TaNb3Co8Ga4 (Pm-3m)

TaNb3Co8Ga4 was modelled from TaCo2Ga (Fm-3m) by replacing 75% of the Ta by Nb in an ordered pattern.

How was it computed?
Structure relaxed by PBEsol in the program VASP. Relaxed separately: the machine-learned potential MACE-MPA-0.

Computing times, on virtual CPUs of a shared Intel Xeon server
Method | k-points | One run
PBEsol (VASP) | 5×5×5 | not given
MACE-MPA-0 | n/a | under 1 s on 1 CPU
PBEsol+DMFT (w2dynamics) | 6×6×6 | 18 min on 8 CPUs
One run is the wall time to compute the 16-atom cell from scratch, at fixed geometry with those k-points, plus any analysis of its bands, orbitals and charges, which differs between methods. DMFT's k-points and times are for primitive cells, which can have fewer atoms, and one run covers its bands and all the iterations of its loop.

The orbital moments come from the runs for the magnetic anisotropy, which add spin-orbit coupling to each method's collinear density on a finer k-mesh than the one listed (in the first method, 8×8×8), with the spins along a cube axis. The element is Co. Such a moment is a mean over its atoms, is positive along an atom's spin, and counts only what lies near the atom, in a way that differs between programs. In tests, PBEsol's were about right for Ni, but 25 to 40% below the measured ones for Fe and Co. Bulk TaNb3Co8Ga4 was computed with parallel spins. At its relaxed geometry under PBEsol, one antiparallel start ends about 70 meV per magnetic atom higher, and no other order was tried.

Where are the atoms?
The crystal is cubic (Pm-3m). Its primitive cell in POSCAR format:
TaNb3Co8Ga4
1.0
-5.8779 0 0
0 0 5.8779
0 5.8779 0
Co Ga Nb Ta
8 4 3 1
Direct
0.7495 0.2505 0.2495
0.7495 0.7495 0.7505
0.2505 0.2505 0.7505
0.2505 0.7495 0.2495
0.2505 0.7495 0.7505
0.2505 0.2505 0.2495
0.7495 0.7495 0.2495
0.7495 0.2505 0.7505
0.5 0.5 0.5
0.5 0 0
0 0.5 0
0 0 0.5
0 0 0
0 0.5 0.5
0.5 0 0.5
0.5 0.5 0

What does the calculation predict?
Property | PBEsol | MACE-MPA-0
Formation energy (eV/atom) | −0.365 | −0.320
Spin moment per atom (μB) | 0.50 | n/a
Volume per atom (Å³) | 12.69 | 13.06
Orbital moment of the most magnetic element (μB) | 0.040 | n/a

It has no band gap in PBEsol, and the states at the Fermi level are mainly Co d. Dynamical mean-field theory (PBEsol+DMFT in w2dynamics; U = 7.3 eV and J = 0.88 eV on Co d; U = 3 eV and J = 0.48 eV on Nb d) describes the paramagnet at 600 K. Such results depend on U and J. The paramagnet is a metal whose quasiparticles are damped, so its mass enhancement is rough. It has a mass enhancement of 1.9 and no large unscreened d moment.

What is known of its stability?
At 0 K, MACE-MPA-0 finds no imaginary vibration at the zone centre.